Relaxed structures: La5As4Bi

In La5As4Bi, every Bi atom was replaced by P or Sb. Each began in the structure of La5As4Bi, and the atoms and the lattice relaxed within its symmetry.

La5As4Bi (I4/mmm), relaxed in SCAN+rVV10 (VASP):
{"group": "I4/mmm", "cell": {"a": 4.432, "c": 31.269}, "sites": [["As", "4e", 0, 0, 0.1015], ["As", "4e", 0, 0, 0.2986], ["Bi", "2b", 0, 0, 0.5], ["La", "2a", 0, 0, 0], ["La", "4e", 0, 0, 0.2004], ["La", "4e", 0, 0, 0.3954]]}

La5As4P (I4/mmm), relaxed in PBEsol (VASP):
{"group": "I4/mmm", "cell": {"a": 4.303, "c": 30.415}, "sites": [["As", "4e", 0, 0, 0.0996], ["As", "4e", 0, 0, 0.3005], ["La", "2a", 0, 0, 0], ["La", "4e", 0, 0, 0.1998], ["La", "4e", 0, 0, 0.4016], ["P", "2b", 0, 0, 0.5]]}

La5As4P (I4/mmm), relaxed in SCAN+rVV10 (VASP):
{"group": "I4/mmm", "cell": {"a": 4.35, "c": 30.738}, "sites": [["As", "4e", 0, 0, 0.0995], ["As", "4e", 0, 0, 0.3004], ["La", "2a", 0, 0, 0], ["La", "4e", 0, 0, 0.1998], ["La", "4e", 0, 0, 0.4015], ["P", "2b", 0, 0, 0.5]]}

La5As4Sb (I4/mmm), relaxed in PBEsol (VASP):
{"group": "I4/mmm", "cell": {"a": 4.374, "c": 30.876}, "sites": [["As", "4e", 0, 0, 0.101], ["As", "4e", 0, 0, 0.2988], ["La", "2a", 0, 0, 0], ["La", "4e", 0, 0, 0.2004], ["La", "4e", 0, 0, 0.3964], ["Sb", "2b", 0, 0, 0.5]]}

La5As4Sb (I4/mmm), relaxed in SCAN+rVV10 (VASP):
{"group": "I4/mmm", "cell": {"a": 4.419, "c": 31.204}, "sites": [["As", "4e", 0, 0, 0.1012], ["As", "4e", 0, 0, 0.2989], ["La", "2a", 0, 0, 0], ["La", "4e", 0, 0, 0.2003], ["La", "4e", 0, 0, 0.3964], ["Sb", "2b", 0, 0, 0.5]]}
